Relaxed structures: YLuAl2O6

In YLuAl2O6, every Lu atom was replaced by Sc, Ti or Bi. Each began in the structure of YLuAl2O6, and the atoms and the lattice relaxed within its symmetry.

YScAl2O6 (I-42m), unstable to distortion according to a learned potential, relaxed in PBE (VASP):
{"group": "I-42m", "cell": {"a": 5.206, "c": 7.348}, "sites": [["Al", "4d", 0, 0.5, 0.25], ["O", "4c", 0, 0.5, 0], ["O", "8i", 0.1803, 0.1803, 0.7368], ["Sc", "2b", 0, 0, 0.5], ["Y", "2a", 0, 0, 0]]}

YBiAl2O6 (I-42m), unstable to distortion according to a learned potential, relaxed in PBEsol (SIESTA):
{"group": "I-42m", "cell": {"a": 5.249, "c": 7.569}, "sites": [["Al", "4d", 0, 0.5, 0.25], ["Bi", "2b", 0, 0, 0.5], ["O", "4c", 0, 0.5, 0], ["O", "8i", 0.1977, 0.1977, 0.7596], ["Y", "2a", 0, 0, 0]]}

YTiAl2O6 (I-42m), held on the lattice of YLuAl2O6, spin-polarized, relaxed in PBE (VASP):
{"group": "I-42m", "cell": {"a": 5.236, "c": 7.45}, "sites": [["Al", "4d", 0, 0.5, 0.25], ["O", "4c", 0, 0.5, 0], ["O", "8i", 0.1734, 0.1734, 0.7322], ["Ti", "2b", 0, 0, 0.5], ["Y", "2a", 0, 0, 0]]}
